Crystal record: Zr3HfAl2C2 (P3m1)

This crystal was modelled from Zr3TiAl2C2 (P3m1; itself made from Zr2AlC by substitution) by replacing Ti by Hf.

The geometry is from r2SCAN (VASP, 520 eV cutoff) under symmetry constraints. Values from PBE (VASP) and the machine-learned potential MACE-MPA-0 follow a separate relaxation.

Computing times, on virtual CPUs of a shared server
Method | k-points | One run
r2SCAN (VASP) | 13×13×3 | not given
r2SCAN (GPAW) | 13×13×3 | 3.3 min on 8 CPUs
PBE (VASP) | 13×13×3 | not given
MACE-MPA-0 | n/a | under 1 s on 1 CPU
One run is the wall time to compute the 8-atom cell from scratch, at fixed geometry with those k-points, plus any analysis of its bands, orbitals and charges, which differs between methods.

The density of states is a broadened average over interpolated bands, and can be 20% or more from the value at the Fermi level itself. The formation energy's elemental references include diamond-cubic C.

{"space_group": "P3m1 (No. 156)", "abc_angstrom": [3.304, 3.304, 14.52], "angles": [90, 90, 120], "sites": [["C", "1c", 0.6667, 0.3333, 0.0033], ["C", "1c", 0.6667, 0.3333, 0.4991], ["Al", "1a", 0, 0, 0.248], ["Al", "1b", 0.3333, 0.6667, 0.7507], ["Hf", "1b", 0.3333, 0.6667, 0.0868], ["Zr", "1a", 0, 0, 0.9141], ["Zr", "1b", 0.3333, 0.6667, 0.4116], ["Zr", "1a", 0, 0, 0.5865]]}

Method | Formation energy (eV/atom) | Volume per atom (Å³) | Bulk modulus (GPa) | Density of states at E_F (states/eV per atom)
r2SCAN | −0.789 | 17.16 | n/a | 0.31
PBE | −0.716 | 17.26 | n/a | 0.33
MACE-MPA-0 | −0.706 | 17.09 | 134 | n/a

It has no band gap in r2SCAN, and the states at the Fermi level are mainly Zr d.

At 0 K, MACE-MPA-0 finds no imaginary vibration in a supercell of 32 atoms.